Relaxed structures: CaCu2As2

In CaCu2As2, one As atom in 18 was replaced by Si or Ge. All runs used one cell of 45 atoms, in which the atoms and the lattice relaxed.

CaCu2As2 (P-3m1), relaxed in r2SCAN:
{"group": "P-3m1", "cell": {"a": 4.042, "c": 6.753}, "sites": [["As", "2d", "1/3", "2/3", 0.724], ["Ca", "1a", 0, 0, 0], ["Cu", "2d", "1/3", "2/3", 0.3669]]}

CaCu2As2 (P-3m1), relaxed in PBEsol:
{"group": "P-3m1", "cell": {"a": 4.008, "c": 6.693}, "sites": [["As", "2d", "1/3", "2/3", 0.7252], ["Ca", "1a", 0, 0, 0], ["Cu", "2d", "1/3", "2/3", 0.367]]}

CaCu2As2 (P-3m1), relaxed in r2SCAN+D3(BJ)-ATM:
{"group": "P-3m1", "cell": {"a": 4.014, "c": 6.737}, "sites": [["As", "2d", "1/3", "2/3", 0.7257], ["Ca", "1a", 0, 0, 0], ["Cu", "2d", "1/3", "2/3", 0.3689]]}

CaCu2As2 (P-3m1), relaxed in HSE06:
{"group": "P-3m1", "cell": {"a": 4.141, "c": 6.526}, "sites": [["As", "2d", "1/3", "2/3", 0.718], ["Ca", "1a", 0, 0, 0], ["Cu", "2d", "1/3", "2/3", 0.3438]]}

Si substituting for As in CaCu2As2 (P-3m1), 1 in 18, relaxed in r2SCAN:
{"group": "R3m", "cell": {"a": 12.067, "c": 20.452}, "sites": [["As", "3a", 0, 0, 0.2019], ["As", "3a", 0, 0, 0.536], ["As", "9b", 0.1107, 0.5554, 0.3533], ["As", "9b", 0.1108, 0.5554, 0.6846], ["As", "9b", 0.111, 0.222, 0.3529], ["As", "18c", 0.0006, 0.3346, 0.2019], ["Ca", "9b", 0.2213, 0.1106, 0.4438], ["Ca", "9b", 0.2215, 0.4429, 0.4439], ["Ca", "9b", 0.2217, 0.4435, 0.7781], ["Cu", "3a", 0, 0, 0.3194], ["Cu", "3a", 0, 0, 0.6545], ["Cu", "3a", 0, 0, 0.9935], ["Cu", "9b", 0.1104, 0.2208, 0.9004], ["Cu", "9b", 0.1107, 0.2215, 0.5692], ["Cu", "9b", 0.1109, 0.2219, 0.2349], ["Cu", "18c", 0.0014, 0.3338, 0.3198], ["Si", "3a", 0, 0, 0.881]]}

Si substituting for As in CaCu2As2 (P-3m1), 1 in 18, relaxed in PBEsol:
{"group": "R3m", "cell": {"a": 12.137, "c": 19.662}, "sites": [["As", "3a", 0, 0, 0.2], ["As", "3a", 0, 0, 0.536], ["As", "9b", 0.1107, 0.2215, 0.3521], ["As", "9b", 0.1109, 0.2219, 0.0158], ["As", "9b", 0.111, 0.222, 0.6851], ["As", "18c", 0, 0.3324, 0.5368], ["Ca", "9b", 0.2209, 0.4418, 0.7778], ["Ca", "9b", 0.222, 0.4439, 0.4446], ["Ca", "9b", 0.222, 0.111, 0.4437], ["Cu", "3a", 0, 0, 0.005], ["Cu", "3a", 0, 0, 0.3229], ["Cu", "3a", 0, 0, 0.6589], ["Cu", "9b", 0.1104, 0.2208, 0.2297], ["Cu", "9b", 0.1106, 0.2213, 0.5626], ["Cu", "9b", 0.1109, 0.2218, 0.8932], ["Cu", "18c", 0.0011, 0.3337, 0.3262], ["Si", "3a", 0, 0, 0.8857]]}

Ge substituting for As in CaCu2As2 (P-3m1), 1 in 18, relaxed in r2SCAN:
{"group": "R3m", "cell": {"a": 12.143, "c": 20.245}, "sites": [["As", "3a", 0, 0, 0.201], ["As", "3a", 0, 0, 0.5363], ["As", "9b", 0.1108, 0.2217, 0.3521], ["As", "9b", 0.1109, 0.5555, 0.6839], ["As", "9b", 0.111, 0.5555, 0.3527], ["As", "18c", 0, 0.3315, 0.5355], ["Ca", "9b", 0.2209, 0.4417, 0.4436], ["Ca", "9b", 0.2209, 0.1104, 0.4434], ["Ca", "9b", 0.2213, 0.4425, 0.7781], ["Cu", "3a", 0, 0, 0.0014], ["Cu", "3a", 0, 0, 0.3203], ["Cu", "3a", 0, 0, 0.6562], ["Cu", "9b", 0.1048, 0.5524, 0.5654], ["Cu", "9b", 0.1105, 0.221, 0.5672], ["Cu", "9b", 0.1106, 0.2212, 0.2329], ["Cu", "18c", 0.0013, 0.3339, 0.3217], ["Ge", "3a", 0, 0, 0.8835]]}

Ge substituting for As in CaCu2As2 (P-3m1), 1 in 18, relaxed in PBEsol:
{"group": "R3m", "cell": {"a": 12.152, "c": 19.676}, "sites": [["As", "3a", 0, 0, 0.1987], ["As", "3a", 0, 0, 0.5358], ["As", "9b", 0.1107, 0.2215, 0.3515], ["As", "9b", 0.1108, 0.2216, 0.0161], ["As", "9b", 0.111, 0.222, 0.685], ["As", "18c", 0.0024, 0.3352, 0.2029], ["Ca", "9b", 0.2203, 0.4405, 0.7779], ["Ca", "9b", 0.2212, 0.1106, 0.4431], ["Ca", "9b", 0.2215, 0.4429, 0.4442], ["Cu", "3a", 0, 0, 0.012], ["Cu", "3a", 0, 0, 0.3221], ["Cu", "3a", 0, 0, 0.6589], ["Cu", "9b", 0.104, 0.552, 0.5609], ["Cu", "9b", 0.1101, 0.2202, 0.2291], ["Cu", "9b", 0.1103, 0.2206, 0.5627], ["Cu", "18c", 0.0008, 0.3337, 0.3258], ["Ge", "3a", 0, 0, 0.8889]]}

Ge substituting for As in CaCu2As2 (P-3m1), 1 in 18, relaxed in r2SCAN+D3(BJ)-ATM:
{"group": "R3m", "cell": {"a": 12.067, "c": 20.178}, "sites": [["As", "3a", 0, 0, 0.201], ["As", "3a", 0, 0, 0.5359], ["As", "9b", 0.1104, 0.5552, 0.6844], ["As", "9b", 0.1108, 0.5554, 0.3532], ["As", "9b", 0.1109, 0.2218, 0.3526], ["As", "18c", 0.0001, 0.3315, 0.5349], ["Ca", "9b", 0.2207, 0.1104, 0.4434], ["Ca", "9b", 0.2212, 0.4424, 0.4437], ["Ca", "9b", 0.2215, 0.4429, 0.7781], ["Cu", "3a", 0, 0, 0.0006], ["Cu", "3a", 0, 0, 0.3203], ["Cu", "3a", 0, 0, 0.656], ["Cu", "9b", 0.1046, 0.5523, 0.5659], ["Cu", "9b", 0.1105, 0.221, 0.5677], ["Cu", "9b", 0.1107, 0.2213, 0.2334], ["Cu", "18c", 0.0014, 0.3339, 0.3211], ["Ge", "3a", 0, 0, 0.8829]]}
